Relaxed structures: Sn5TeSe5

One point defect at a time was put into Sn5TeSe5: Sn vacancy (site 1 of 3); Se-on-Sn antisite (site 1 of 3). The perfect cell has 33 atoms. Its lattice was held, and the atoms relaxed.

A neutral Sn vacancy (site 1 of 3) in Sn5TeSe5 (P-1), 33-atom cell, relaxed in r2SCAN:
{"group": "P-1", "cell": {"a": 9.428, "b": 10.404, "c": 11.101, "alpha": 107.95, "beta": 90.68, "gamma": 112.38}, "sites": [["Se", "1c", 0, 0.5, 0], ["Se", "2i", 0.0529, 0.3796, 0.6064], ["Se", "2i", 0.1311, 0.2815, 0.2333], ["Se", "2i", 0.2095, 0.0557, 0.4372], ["Se", "2i", 0.2939, 0.9563, 0.0706], ["Se", "2i", 0.3299, 0.8295, 0.6733], ["Se", "2i", 0.3951, 0.7191, 0.2745], ["Se", "2i", 0.4561, 0.5945, 0.8881], ["Sn", "2i", 0.0502, 0.8706, 0.6136], ["Sn", "2i", 0.1144, 0.7709, 0.2172], ["Sn", "2i", 0.2138, 0.5494, 0.4342], ["Sn", "2i", 0.2846, 0.4648, 0.0573], ["Sn", "2i", 0.3267, 0.3264, 0.6779], ["Sn", "2i", 0.3808, 0.2049, 0.2819], ["Sn", "2i", 0.4422, 0.0815, 0.8746], ["Te", "1h", 0.5, 0.5, 0.5], ["Te", "2i", 0.1515, 0.163, 0.8502]]}

A neutral Sn vacancy (site 1 of 3) in Sn5TeSe5 (P-1), 33-atom cell, relaxed in PBEsol:
{"group": "P-1", "cell": {"a": 9.333, "b": 10.287, "c": 10.983, "alpha": 108.22, "beta": 90.63, "gamma": 112.3}, "sites": [["Se", "1c", 0, 0.5, 0], ["Se", "2i", 0.0531, 0.3846, 0.6095], ["Se", "2i", 0.1299, 0.2824, 0.2313], ["Se", "2i", 0.2081, 0.0572, 0.4418], ["Se", "2i", 0.2901, 0.9516, 0.0643], ["Se", "2i", 0.3306, 0.8314, 0.6712], ["Se", "2i", 0.398, 0.723, 0.278], ["Se", "2i", 0.4557, 0.6049, 0.8913], ["Sn", "2i", 0.0562, 0.8758, 0.6064], ["Sn", "2i", 0.1175, 0.7715, 0.2168], ["Sn", "2i", 0.2149, 0.5533, 0.4392], ["Sn", "2i", 0.279, 0.4577, 0.0649], ["Sn", "2i", 0.3243, 0.3262, 0.6774], ["Sn", "2i", 0.387, 0.2113, 0.2715], ["Sn", "2i", 0.4458, 0.092, 0.8799], ["Te", "1h", 0.5, 0.5, 0.5], ["Te", "2i", 0.149, 0.1573, 0.8486]]}

A neutral Se-on-Sn antisite (site 1 of 3) in Sn5TeSe5 (P-1), 33-atom cell, relaxed in r2SCAN:
{"group": "P-1", "cell": {"a": 9.428, "b": 10.404, "c": 11.101, "alpha": 107.95, "beta": 90.68, "gamma": 112.38}, "sites": [["Se", "1a", 0, 0, 0], ["Se", "1c", 0, 0.5, 0], ["Se", "2i", 0.0556, 0.3839, 0.6055], ["Se", "2i", 0.1234, 0.2471, 0.206], ["Se", "2i", 0.211, 0.0613, 0.4487], ["Se", "2i", 0.302, 0.9381, 0.0621], ["Se", "2i", 0.3229, 0.8309, 0.6619], ["Se", "2i", 0.404, 0.7171, 0.2758], ["Se", "2i", 0.458, 0.6121, 0.8956], ["Sn", "2i", 0.0526, 0.8766, 0.6028], ["Sn", "2i", 0.1226, 0.7613, 0.211], ["Sn", "2i", 0.2183, 0.575, 0.4571], ["Sn", "2i", 0.2815, 0.4543, 0.0644], ["Sn", "2i", 0.3283, 0.3265, 0.6647], ["Sn", "2i", 0.3907, 0.2037, 0.2657], ["Sn", "2i", 0.4403, 0.102, 0.8856], ["Te", "1h", 0.5, 0.5, 0.5], ["Te", "2i", 0.1474, 0.1649, 0.8341]]}

A neutral Se-on-Sn antisite (site 1 of 3) in Sn5TeSe5 (P-1), 33-atom cell, relaxed in PBEsol:
{"group": "P-1", "cell": {"a": 9.333, "b": 10.287, "c": 10.983, "alpha": 108.22, "beta": 90.63, "gamma": 112.3}, "sites": [["Se", "1a", 0, 0, 0], ["Se", "1c", 0, 0.5, 0], ["Se", "2i", 0.0595, 0.3889, 0.6121], ["Se", "2i", 0.119, 0.2545, 0.2092], ["Se", "2i", 0.2112, 0.0597, 0.4445], ["Se", "2i", 0.2919, 0.9393, 0.057], ["Se", "2i", 0.3299, 0.8301, 0.6596], ["Se", "2i", 0.3997, 0.7207, 0.2789], ["Se", "2i", 0.4572, 0.6112, 0.8938], ["Sn", "2i", 0.0545, 0.8749, 0.6006], ["Sn", "2i", 0.1212, 0.7662, 0.2163], ["Sn", "2i", 0.2155, 0.5657, 0.4484], ["Sn", "2i", 0.2795, 0.4573, 0.0637], ["Sn", "2i", 0.3297, 0.3301, 0.6685], ["Sn", "2i", 0.3886, 0.2048, 0.2659], ["Sn", "2i", 0.4441, 0.0982, 0.8833], ["Te", "1h", 0.5, 0.5, 0.5], ["Te", "2i", 0.1529, 0.1622, 0.8361]]}
